Relaxed structures: Sr4P2O

In Sr4P2O, every P atom was replaced by As, Sb or Bi. Each began in the structure of Sr4P2O, and the atoms and the lattice relaxed within its symmetry.

Sr4As2O (I4/mmm), held on the lattice of Sr4P2O, relaxed in PBE (GPAW):
{"group": "I4/mmm", "cell": {"a": 4.834, "c": 16.058}, "sites": [["As", "4e", 0, 0, 0.1362], ["O", "2b", 0, 0, 0.5], ["Sr", "4c", 0, 0.5, 0], ["Sr", "4e", 0, 0, 0.3264]]}
